Crystal record: Ba2AlO3Br (P4/nmm)

This crystal was derived from Ba2InO3Br (P4/nmm) by replacing In by Al.

Method
The geometry is from r2SCAN (our DFT code, 500 eV cutoff) under symmetry constraints. Single-point runs followed with G0W0@PBE (VASP). Values from PBEsol (our DFT code) follow a separate relaxation.

Computing times, on virtual CPUs of a shared AMD EPYC server
Method | k-points | One run
r2SCAN (our DFT code) | 6×6×2 | 48 s on 1 CPU
PBEsol (our DFT code) | 6×6×2 | 24 s on 1 CPU
r2SCAN+D3(BJ) (our DFT code) | 6×6×2 | 28 s on 1 CPU
DD-r2SCANH (our DFT code) | 3×3×1 | 39 s on 1 CPU
HSE06 (our DFT code) | 4×4×1 | 62 s on 1 CPU
G0W0@PBE (VASP) | 4×4×1 | not given
evGW0@r2SCAN (VASP) | 4×4×1 | not given
One run is the wall time to compute the 14-atom cell from scratch, at fixed geometry with those k-points, plus any analysis of its bands, orbitals and charges, which differs between methods. One run of DD-r2SCANH (our DFT code) leaves out the run for its permittivity. Semilocal runs correct the energies, forces and stresses of HSE06 (our DFT code) for a coarse k-mesh, and a single run's time leaves them out.

The G0W0@PBE gap is rough, as its basis and k-mesh aren't fully converged. The formation energy's elemental references include the Br2 molecule.

Properties
Method | Band gap (eV) | Formation energy (eV/atom) | Volume per atom (Å³) | Mean static permittivity
r2SCAN | 3.63 | −2.944 | 18.59 | 14.1
G0W0@PBE | 4.54 | n/a | n/a | n/a
PBEsol | 3.15 | −2.768 | 18.02 | 13.4

In r2SCAN the gap is indirect; the valence edge is mainly O p; the conduction edge is mainly Ba d. The self-consistent evGW0@r2SCAN in the program VASP gives a band gap of 4.89 eV. The hybrid DD-r2SCANH in our DFT code disagrees on the band gap, giving 5.89 eV.

Stability
At 0 K, r2SCAN finds no imaginary vibration at the zone centre, though the machine-learned potential MACE-MPA-0+D3(BJ) finds it unstable, with imaginary vibration in a supercell of 56 atoms (down to 187i cm⁻¹).

Structure
The crystal is tetragonal (P4/nmm). Its primitive cell in extended XYZ format, in Å:
14
Lattice="-3.9376 0 0 0 -3.9376 0 0 0 16.7898" pbc="T T T"
O -1.969 0 15.453
O 0 -1.969 1.337
O 0 0 3.477
O -1.969 -1.969 13.313
O -1.969 -1.969 3.477
O 0 0 13.313
Br -1.969 0 9.857
Br 0 -1.969 6.933
Al -1.969 0 13.665
Al 0 -1.969 3.125
Ba -1.969 0 1.441
Ba 0 -1.969 15.349
Ba -1.969 0 5.32
Ba 0 -1.969 11.47